Relaxed structures: WVS2Se2

One point defect at a time was put into WVS2Se2: S-on-W antisite (next to 6 Se); V-on-W antisite (next to 3 S and 3 Se). The perfect cell has 36 atoms. Its lattice was held, and the atoms relaxed.

WVS2Se2 (P3m1), spin-polarized, relaxed in r2SCAN+D3(BJ):
{"group": "P3m1", "cell": {"a": 3.239, "c": 25.08}, "sites": [["S", "1b", "1/3", "2/3", 0.4453], ["S", "1b", "1/3", "2/3", 0.9307], ["S", "1c", "2/3", "1/3", 0.5667], ["S", "1c", "2/3", "1/3", 0.6832], ["Se", "1b", "1/3", "2/3", 0.317], ["Se", "1b", "1/3", "2/3", 0.8087], ["Se", "1c", "2/3", "1/3", 0.0544], ["Se", "1c", "2/3", "1/3", 0.1888], ["V", "1b", "1/3", "2/3", 0.6249], ["V", "1c", "2/3", "1/3", 0.874], ["W", "1b", "1/3", "2/3", 0.1216], ["W", "1c", "2/3", "1/3", 0.3846]]}

WVS2Se2 (P3m1), spin-polarized, relaxed in rVV10:
{"group": "P3m1", "cell": {"a": 3.288, "c": 25.197}, "sites": [["S", "1b", "1/3", "2/3", 0.3163], ["S", "1b", "1/3", "2/3", 0.4333], ["S", "1c", "2/3", "1/3", 0.0694], ["S", "1c", "2/3", "1/3", 0.5532], ["Se", "1b", "1/3", "2/3", 0.8108], ["Se", "1b", "1/3", "2/3", 0.9473], ["Se", "1c", "2/3", "1/3", 0.1924], ["Se", "1c", "2/3", "1/3", 0.6831], ["V", "1b", "1/3", "2/3", 0.126], ["V", "1c", "2/3", "1/3", 0.3748], ["W", "1b", "1/3", "2/3", 0.6144], ["W", "1c", "2/3", "1/3", 0.8791]]}

WVS2Se2 (P3m1), spin-polarized, relaxed in r2SCAN+rVV10:
{"group": "P3m1", "cell": {"a": 3.244, "c": 25.253}, "sites": [["S", "1b", "1/3", "2/3", 0.3173], ["S", "1b", "1/3", "2/3", 0.4331], ["S", "1c", "2/3", "1/3", 0.0695], ["S", "1c", "2/3", "1/3", 0.5552], ["Se", "1b", "1/3", "2/3", 0.8114], ["Se", "1b", "1/3", "2/3", 0.9449], ["Se", "1c", "2/3", "1/3", 0.1909], ["Se", "1c", "2/3", "1/3", 0.6827], ["V", "1b", "1/3", "2/3", 0.1259], ["V", "1c", "2/3", "1/3", 0.3753], ["W", "1b", "1/3", "2/3", 0.6156], ["W", "1c", "2/3", "1/3", 0.8782]]}

A neutral S-on-W antisite (next to 6 Se) in WVS2Se2 (P3m1), 36-atom cell, spin-polarized, relaxed in r2SCAN+D3(BJ):
{"group": "P31m", "cell": {"a": 5.611, "c": 25.08}, "sites": [["S", "1a", 0, 0, 0.0693], ["S", "1a", 0, 0, 0.5538], ["S", "1a", 0, 0, 0.9124], ["S", "2b", "1/3", "2/3", 0.0702], ["S", "2b", "1/3", "2/3", 0.5537], ["S", "3c", 0, 0.6667, 0.3163], ["S", "3c", 0, 0.6667, 0.4328], ["Se", "1a", 0, 0, 0.1918], ["Se", "1a", 0, 0, 0.6818], ["Se", "2b", "1/3", "2/3", 0.1919], ["Se", "2b", "1/3", "2/3", 0.682], ["Se", "3c", 0, 0.6291, 0.9458], ["Se", "3c", 0, 0.6701, 0.8072], ["V", "1a", 0, 0, 0.3746], ["V", "2b", "1/3", "2/3", 0.3746], ["V", "3c", 0, 0.6671, 0.1268], ["W", "2b", "1/3", "2/3", 0.8708], ["W", "3c", 0, 0.6663, 0.6145]]}

A neutral S-on-W antisite (next to 6 Se) in WVS2Se2 (P3m1), 36-atom cell, spin-polarized, relaxed in rVV10:
{"group": "P31m", "cell": {"a": 5.694, "c": 25.197}, "sites": [["S", "1a", 0, 0, 0.0696], ["S", "1a", 0, 0, 0.552], ["S", "1a", 0, 0, 0.9133], ["S", "2b", "1/3", "2/3", 0.0706], ["S", "2b", "1/3", "2/3", 0.5518], ["S", "3c", 0, 0.6667, 0.3158], ["S", "3c", 0, 0.6667, 0.4328], ["Se", "1a", 0, 0, 0.1931], ["Se", "1a", 0, 0, 0.6816], ["Se", "2b", "1/3", "2/3", 0.1932], ["Se", "2b", "1/3", "2/3", 0.6818], ["Se", "3c", 0, 0.627, 0.9478], ["Se", "3c", 0, 0.6711, 0.8066], ["V", "1a", 0, 0, 0.3744], ["V", "2b", "1/3", "2/3", 0.3744], ["V", "3c", 0, 0.6672, 0.1272], ["W", "2b", "1/3", "2/3", 0.8713], ["W", "3c", 0, 0.6662, 0.6131]]}

A neutral S-on-W antisite (next to 6 Se) in WVS2Se2 (P3m1), 36-atom cell, spin-polarized, relaxed in r2SCAN+rVV10:
{"group": "P31m", "cell": {"a": 5.619, "c": 25.253}, "sites": [["S", "1a", 0, 0, 0.0694], ["S", "1a", 0, 0, 0.5545], ["S", "1a", 0, 0, 0.9118], ["S", "2b", "1/3", "2/3", 0.0702], ["S", "2b", "1/3", "2/3", 0.5544], ["S", "3c", 0, 0.6667, 0.3168], ["S", "3c", 0, 0.6667, 0.4326], ["Se", "1a", 0, 0, 0.1912], ["Se", "1a", 0, 0, 0.6817], ["Se", "2b", "1/3", "2/3", 0.1913], ["Se", "2b", "1/3", "2/3", 0.6819], ["Se", "3c", 0, 0.6291, 0.9452], ["Se", "3c", 0, 0.6697, 0.8074], ["V", "1a", 0, 0, 0.3748], ["V", "2b", "1/3", "2/3", 0.3748], ["V", "3c", 0, 0.667, 0.1265], ["W", "2b", "1/3", "2/3", 0.8707], ["W", "3c", 0, 0.6663, 0.6148]]}

A neutral V-on-W antisite (next to 3 S and 3 Se) in WVS2Se2 (P3m1), 36-atom cell, spin-polarized, relaxed in r2SCAN+D3(BJ):
{"group": "P31m", "cell": {"a": 5.611, "c": 25.08}, "sites": [["S", "1a", 0, 0, 0.3185], ["S", "1a", 0, 0, 0.4349], ["S", "2b", "1/3", "2/3", 0.3185], ["S", "2b", "1/3", "2/3", 0.435], ["S", "3c", 0, 0.3274, 0.5553], ["S", "3c", 0, 0.3333, 0.0697], ["Se", "1a", 0, 0, 0.8102], ["Se", "1a", 0, 0, 0.9446], ["Se", "2b", "1/3", "2/3", 0.8101], ["Se", "2b", "1/3", "2/3", 0.9446], ["Se", "3c", 0, 0.3276, 0.6805], ["Se", "3c", 0, 0.3333, 0.1917], ["V", "1a", 0, 0, 0.1264], ["V", "1a", 0, 0, 0.6141], ["V", "2b", "1/3", "2/3", 0.1264], ["V", "3c", 0, 0.3334, 0.3768], ["W", "2b", "1/3", "2/3", 0.6138], ["W", "3c", 0, 0.3334, 0.8774]]}

A neutral V-on-W antisite (next to 3 S and 3 Se) in WVS2Se2 (P3m1), 36-atom cell, spin-polarized, relaxed in rVV10:
{"group": "P31m", "cell": {"a": 5.694, "c": 25.197}, "sites": [["S", "1a", 0, 0, 0.3173], ["S", "1a", 0, 0, 0.4344], ["S", "2b", "1/3", "2/3", 0.3174], ["S", "2b", "1/3", "2/3", 0.4345], ["S", "3c", 0, 0.3271, 0.5543], ["S", "3c", 0, 0.3333, 0.0697], ["Se", "1a", 0, 0, 0.81], ["Se", "1a", 0, 0, 0.9465], ["Se", "2b", "1/3", "2/3", 0.8098], ["Se", "2b", "1/3", "2/3", 0.9465], ["Se", "3c", 0, 0.3275, 0.6811], ["Se", "3c", 0, 0.3333, 0.1928], ["V", "1a", 0, 0, 0.1263], ["V", "1a", 0, 0, 0.6136], ["V", "2b", "1/3", "2/3", 0.1263], ["V", "3c", 0, 0.3334, 0.3759], ["W", "2b", "1/3", "2/3", 0.6133], ["W", "3c", 0, 0.3335, 0.8782]]}

A neutral V-on-W antisite (next to 3 S and 3 Se) in WVS2Se2 (P3m1), 36-atom cell, spin-polarized, relaxed in r2SCAN+rVV10:
{"group": "P31m", "cell": {"a": 5.619, "c": 25.253}, "sites": [["S", "1a", 0, 0, 0.319], ["S", "1a", 0, 0, 0.4349], ["S", "2b", "1/3", "2/3", 0.319], ["S", "2b", "1/3", "2/3", 0.435], ["S", "3c", 0, 0.3275, 0.5559], ["S", "3c", 0, 0.3333, 0.0698], ["Se", "1a", 0, 0, 0.8104], ["Se", "1a", 0, 0, 0.9439], ["Se", "2b", "1/3", "2/3", 0.8103], ["Se", "2b", "1/3", "2/3", 0.9439], ["Se", "3c", 0, 0.3276, 0.6803], ["Se", "3c", 0, 0.3333, 0.1912], ["V", "1a", 0, 0, 0.1262], ["V", "1a", 0, 0, 0.6143], ["V", "2b", "1/3", "2/3", 0.1262], ["V", "3c", 0, 0.3334, 0.377], ["W", "2b", "1/3", "2/3", 0.6141], ["W", "3c", 0, 0.3334, 0.8772]]}
